Relaxed structures: Sr3Ti2SnO9

A uniaxial stress strained Sr3Ti2SnO9 along [100]. Positive strain is tensile. The atoms and the rest of the lattice relaxed, so that the only stress is the imposed one.

Sr3Ti2SnO9 (P4/mmm), -2.4% uniaxial strain along [100], relaxed in PBE (VASP):
{"group": "Pmmm", "cell": {"a": 3.91, "b": 4.029, "c": 12.042}, "sites": [["O", "1d", 0.5, 0, 0.5], ["O", "1f", 0.5, 0.5, 0], ["O", "1g", 0, 0.5, 0.5], ["O", "2r", 0, 0.5, 0.1625], ["O", "2s", 0.5, 0, 0.1627], ["O", "2t", 0.5, 0.5, 0.3253], ["Sn", "1h", 0.5, 0.5, 0.5], ["Sr", "1a", 0, 0, 0], ["Sr", "2q", 0, 0, 0.3242], ["Ti", "2t", 0.5, 0.5, 0.1632]]}

Sr3Ti2SnO9 (P4/mmm), -1.2% uniaxial strain along [100], relaxed in PBE (VASP):
{"group": "Pmmm", "cell": {"a": 3.958, "b": 4.017, "c": 12.007}, "sites": [["O", "1d", 0.5, 0, 0.5], ["O", "1f", 0.5, 0.5, 0], ["O", "1g", 0, 0.5, 0.5], ["O", "2r", 0, 0.5, 0.1626], ["O", "2s", 0.5, 0, 0.1627], ["O", "2t", 0.5, 0.5, 0.3253], ["Sn", "1h", 0.5, 0.5, 0.5], ["Sr", "1a", 0, 0, 0], ["Sr", "2q", 0, 0, 0.3242], ["Ti", "2t", 0.5, 0.5, 0.1632]]}

Sr3Ti2SnO9 (P4/mmm), +1.2% uniaxial strain along [100], relaxed in PBE (VASP):
{"group": "Pmmm", "cell": {"a": 3.995, "b": 4.054, "c": 11.941}, "sites": [["O", "1d", 0.5, 0, 0.5], ["O", "1f", 0.5, 0.5, 0], ["O", "1g", 0, 0.5, 0.5], ["O", "2r", 0, 0.5, 0.1625], ["O", "2s", 0.5, 0, 0.1626], ["O", "2t", 0.5, 0.5, 0.3253], ["Sn", "1h", 0.5, 0.5, 0.5], ["Sr", "1a", 0, 0, 0], ["Sr", "2q", 0, 0, 0.3242], ["Ti", "2t", 0.5, 0.5, 0.1632]]}

Sr3Ti2SnO9 (P4/mmm), +2.4% uniaxial strain along [100], relaxed in PBE (VASP):
{"group": "Pmmm", "cell": {"a": 3.984, "b": 4.102, "c": 11.91}, "sites": [["O", "1d", 0.5, 0, 0.5], ["O", "1f", 0.5, 0.5, 0], ["O", "1g", 0, 0.5, 0.5], ["O", "2r", 0, 0.5, 0.1625], ["O", "2s", 0.5, 0, 0.1627], ["O", "2t", 0.5, 0.5, 0.3253], ["Sn", "1h", 0.5, 0.5, 0.5], ["Sr", "1a", 0, 0, 0], ["Sr", "2q", 0, 0, 0.3242], ["Ti", "2t", 0.5, 0.5, 0.1632]]}

Sr3Ti2SnO9 (P4/mmm), +2.4% uniaxial strain along [100], other dimensions held, relaxed in PBE (VASP):
{"group": "Pmmm", "cell": {"a": 4.006, "b": 4.102, "c": 11.973}, "sites": [["O", "1d", 0.5, 0, 0.5], ["O", "1f", 0.5, 0.5, 0], ["O", "1g", 0, 0.5, 0.5], ["O", "2r", 0, 0.5, 0.1625], ["O", "2s", 0.5, 0, 0.1626], ["O", "2t", 0.5, 0.5, 0.3252], ["Sn", "1h", 0.5, 0.5, 0.5], ["Sr", "1a", 0, 0, 0], ["Sr", "2q", 0, 0, 0.324], ["Ti", "2t", 0.5, 0.5, 0.1631]]}
